Computed properties of La3YIn2Se3S3 (Cm)

La3YIn2Se3S3 was built from LaYSeS (R3m) by replacing 66.7% of the Y by Lu in an ordered pattern, then replacing Lu by In.

Method
We optimised the atoms and lattice with plane-wave r2SCAN in our DFT code, keeping the symmetry. For comparison we relaxed it with the hybrid HSE06 (our DFT code), PBEsol (our DFT code) and BEEF-vdW (VASP).

Computing times, on virtual CPUs of a shared AMD EPYC server
Method | k-points | One run
r2SCAN (our DFT code) | 5×5×5 | 2.5 min on 1 CPU
PBEsol (our DFT code) | 5×5×5 | 89 s on 1 CPU
BEEF-vdW (VASP) | 5×5×5 | not given
r2SCAN+SOC (our DFT code) | 5×5×5 | 2.8 min on 4 CPUs
HSE06 (our DFT code) | 5×5×5 | 2.4 min on 8 CPUs
One run is the wall time to compute the 12-atom cell from scratch, at fixed geometry with those k-points, plus any analysis of its bands, orbitals and charges, which differs between methods.

The formation energy's elemental references include the S8 molecule. HSE06 tends to make a metal's bands too wide and its moments too large, so a GGA is often nearer to measurement. BEEF-vdW is a GGA with nonlocal correlation for dispersion forces, fitted with surface chemistry in mind. The density of states is a broadened average over interpolated bands, and can be 20% or more from the value at the Fermi level itself.

Structure
The crystal is monoclinic, Cm (No. 8), with a = 7.563 Å, b = 12.887 Å, c = 7.222 Å, β = 109.9°. Its sites are S 4b (0.406, 0.1491, 0.776), 2a (0.967, 0, 0.780); Se 2a (0.401, 0, 0.259), 4b (0.431, 0.3410, 0.272); In 4b (0.176, 0.3370, 0.536); Y 2a (0.180, 0, 0.535); La 4b (0.164, 0.1767, 0.003), 2a (0.679, 0, 0.997).

Properties
Property | r2SCAN | HSE06 | PBEsol | BEEF-vdW
Formation energy (eV/atom) | −1.761 | −1.688 | −1.547 | −1.587
Volume per atom (Å³) | 27.58 | 27.48 | 26.27 | 28.41
Bulk modulus (GPa) | n/a | n/a | 54 | n/a
Density of states within 0.4 eV of E_F (states/eV per atom) | 0.45 | 0.34 | 0.44 | 0.68
Shear modulus (GPa) | n/a | n/a | 15 | n/a
Debye temperature from elasticity (K) | n/a | n/a | 184 | n/a
Highest phonon at Γ (cm⁻¹) | 231 | n/a | 239 | n/a

It has no band gap in r2SCAN. It has none in HSE06 either. The machine-learned potential PET-OMAD-S has no result, as it relaxes the crystal to another structure.

Stability
At 0 K, r2SCAN finds no imaginary vibration at the zone centre.